Relaxed structures: Mo3VS8

Hydrostatic pressure was applied to Mo3VS8. The atoms and the lattice relaxed at each pressure.

Mo3VS8 (P-6m2), at 1.5 GPa, spin-polarized, relaxed in rev-vdW-DF2 (VASP):
{"group": "P-6m2", "cell": {"a": 3.152, "c": 23.87}, "sites": [["Mo", "1a", 0, 0, 0], ["Mo", "2h", "1/3", "2/3", 0.2526], ["S", "2g", 0, 0, 0.1868], ["S", "2g", 0, 0, 0.3183], ["S", "2h", "1/3", "2/3", 0.0658], ["S", "2h", "1/3", "2/3", 0.4381], ["V", "1b", 0, 0, 0.5]]}

Mo3VS8 (P-6m2), at 3 GPa, spin-polarized, relaxed in rev-vdW-DF2 (VASP):
{"group": "P-6m2", "cell": {"a": 3.139, "c": 23.505}, "sites": [["Mo", "1a", 0, 0, 0], ["Mo", "2h", "1/3", "2/3", 0.2527], ["S", "2g", 0, 0, 0.1859], ["S", "2g", 0, 0, 0.3195], ["S", "2h", "1/3", "2/3", 0.0668], ["S", "2h", "1/3", "2/3", 0.4372], ["V", "1b", 0, 0, 0.5]]}

Mo3VS8 (P-6m2), at 4.5 GPa, spin-polarized, relaxed in rev-vdW-DF2 (VASP):
{"group": "P-6m2", "cell": {"a": 3.127, "c": 23.227}, "sites": [["Mo", "1a", 0, 0, 0], ["Mo", "2h", "1/3", "2/3", 0.2528], ["S", "2g", 0, 0, 0.1851], ["S", "2g", 0, 0, 0.3204], ["S", "2h", "1/3", "2/3", 0.0677], ["S", "2h", "1/3", "2/3", 0.4366], ["V", "1b", 0, 0, 0.5]]}
